Relaxed structures: W3VS8

One point defect at a time was put into W3VS8: S vacancy (site 4 of 4); V-on-W antisite (site 2 of 3); W interstitial. The perfect cell has 24 atoms. Its lattice was held, and the atoms relaxed.

A neutral S vacancy (site 4 of 4) in W3VS8 (Pmm2), 24-atom cell, relaxed in PBE+D3(BJ):
23
Lattice="-6.3043 0 0 3.1522 0 5.4643 0 11.9269 0" pbc="T T T"
S -4.758 1.557 0.905
S -1.546 1.557 0.905
V -4.727 5.959 0.92
V -1.577 5.959 0.92
S -4.72 10.362 0.926
S -1.584 10.362 0.926
W -3.152 0.002 1.831
S -3.152 4.456 1.774
S 0 4.456 1.775
S -3.152 7.474 1.775
S 0 7.472 1.772
W 0 0 1.879
W -3.152 5.961 3.619
W 0 5.964 3.619
S -3.152 10.361 3.642
S -3.152 1.558 3.685
S 0 1.59 3.651
W -1.535 0.001 4.54
W 1.535 0.001 4.54
S -1.575 4.438 4.581
S 1.575 4.438 4.581
S -1.577 7.492 4.581
S 1.577 7.492 4.581

A neutral V-on-W antisite (site 2 of 3) in W3VS8 (Pmm2), 24-atom cell, relaxed in PBE+D3(BJ):
{"group": "Amm2", "cell": {"a": 11.927, "b": 6.304, "c": 10.929}, "sites": [["S", "4c", 0.1288, 0, 0.3301], ["S", "4c", 0.1314, 0, 0.8333], ["S", "4c", 0.3733, 0, 0.6631], ["S", "4c", 0.3734, 0, 0.1631], ["S", "8f", 0.1287, 0.245, 0.0852], ["S", "8f", 0.3718, 0.2499, 0.4199], ["V", "2a", 0, 0, 0.1667], ["V", "4e", 0.5, 0.2498, 0.0851], ["W", "2a", 0, 0, 0.6664], ["W", "2b", 0.5, 0, 0.3317], ["W", "2b", 0.5, 0, 0.8319], ["W", "4d", 0, 0.2496, 0.417]]}

A neutral W interstitial in W3VS8 (Pmm2), 24-atom cell, relaxed in PBE+D3(BJ) (doubtful: the cells may differ in a second way, such as a distortion that only some of them made, so their differences needn't come from the stated change):
25
Lattice="-6.3043 0 0 3.1522 0 5.4643 0 11.9269 0" pbc="T T T"
S -5.485 1.581 0.466
S -2.333 1.563 0.472
S -5.485 10.324 0.467
S -2.333 10.342 0.475
V -3.879 5.877 1.412
V -0.786 5.877 1.412
W -3.929 11.914 1.366
W -0.736 11.914 1.366
S -2.333 4.343 2.263
S 0.82 4.361 2.257
S 0.82 7.349 2.262
S -2.333 7.409 2.272
S -3.903 1.568 3.196
S -0.763 1.568 3.196
S -3.901 10.337 3.193
S -0.765 10.337 3.193
W 0.82 0.025 4.107
W 0.82 5.834 4.123
W -2.333 5.866 4.085
W 0.82 8.834 4.112
W -2.333 11.913 4.132
S -0.766 4.333 5.079
S 2.405 4.333 5.079
S -0.771 7.37 5.087
S 2.41 7.37 5.087
